Orthorhombic RuGe2 from first principles

This crystal was derived from NiGe2 (Cmce) by replacing Ni by Ru.

We optimised the atoms and lattice with plane-wave r2SCAN in VASP, keeping the symmetry. We then ran LDA (GPAW) on the result. For comparison we relaxed it with PBEsol (VASP) and the machine-learned potential MACE-MPA-0.

Computing times, on virtual CPUs of a shared Intel Xeon server
Method | k-points | One run
r2SCAN (VASP) | 6×6×6 | not given
r2SCAN (GPAW) | 6×6×6 | 4.5 min on 8 CPUs
PBEsol (VASP) | 6×6×6 | not given
LDA (GPAW) | 6×6×6 | 4 min on 4 CPUs
revTPSS (VASP) | 6×6×6 | not given
MACE-MPA-0 | n/a | under 1 s on 1 CPU
One run is the wall time to compute the 12-atom cell from scratch, at fixed geometry with those k-points, plus any analysis of its bands, orbitals and charges, which differs between methods.

The density of states is a broadened average over interpolated bands, and can be 20% or more from the value at the Fermi level itself.

Property | Method and value
Formation energy (eV/atom) | r2SCAN gives −0.065, PBEsol gives −0.137, MACE-MPA-0 gives −0.140
Volume per atom (Å³) | r2SCAN gives 16.16, PBEsol gives 15.97, MACE-MPA-0 gives 16.66
Bulk modulus (GPa) | MACE-MPA-0 gives 137
Density of states within 0.4 eV of E_F (states/eV per atom) | r2SCAN gives 0.55, PBEsol gives 0.59, LDA gives 0.60

It has no band gap in r2SCAN, and the states at the Fermi level are mainly Ru d.

At 0 K, local-orbital LDA in the program SIESTA finds no imaginary vibration at the zone centre.

data_RuGe2
_symmetry_space_group_name_H-M 'Cmce'
_symmetry_Int_Tables_number 64
_cell_length_a 11.822
_cell_length_b 5.724
_cell_length_c 5.732
_cell_angle_alpha 90
_cell_angle_beta 90
_cell_angle_gamma 90
loop_
_atom_site_label
_atom_site_fract_x
_atom_site_fract_y
_atom_site_fract_z
Ru1 0.1163 0 0
Ge1 0 0.1521 0.3474
Ge2 0.25 0.2534 0.25